Ba3ZnCd2 (P-3m1)

This crystal was derived from BaCd (Pm-3m) by replacing 33.3% of the Cd by Zn in an ordered pattern.

Method
The geometry is from PBEsol (VASP, 520 eV cutoff) under symmetry constraints. Values from the machine-learned potential PET-OMAD-S and LDA (Quantum ESPRESSO) follow a separate relaxation.

Computing times, on virtual CPUs of a shared Intel Xeon server
Method | k-points | One run
PBEsol (VASP) | 7×7×5 | not given
LDA (Quantum ESPRESSO) | 7×7×5 | 2.7 min on 4 CPUs
PET-OMAD-S | n/a | under 1 s on 1 CPU
One run is the wall time to compute the 6-atom cell from scratch, at fixed geometry with those k-points, plus any analysis of its bands, orbitals and charges, which differs between methods.

The density of states is a broadened average over interpolated bands, and can be 20% or more from the value at the Fermi level itself.

Structure
Trigonal, P-3m1 (No. 164), with a = 5.804 Å, c = 7.104 Å
Zn 1b (0, 0, 1/2)
Cd 2d (1/3, 2/3, 0.159)
Ba 2d (2/3, 1/3, 0.342), 1a (0, 0, 0)

Stability
At 0 K, PBEsol in the program Quantum ESPRESSO finds no imaginary vibration at the zone centre. Its PBEsol energy of mixing from BaCd and BaZn in the Pm-3m structure is +6 meV/atom.

Properties
Property | Method and value
Formation energy (eV/atom) | PBEsol gives −0.246, PET-OMAD-S gives −0.222, LDA gives −0.250
Volume per atom (Å³) | PBEsol gives 34.54, PET-OMAD-S gives 34.62, LDA gives 32.77
Bulk modulus (GPa) | PET-OMAD-S gives 23, LDA gives 28
Density of states within 0.4 eV of E_F (states/eV per atom) | PBEsol gives 0.82, LDA gives 0.79
Shear modulus (GPa) | PET-OMAD-S gives 14, LDA gives 16
Debye temperature from elasticity (K) | PET-OMAD-S gives 157, LDA gives 172

It has no band gap in PBEsol.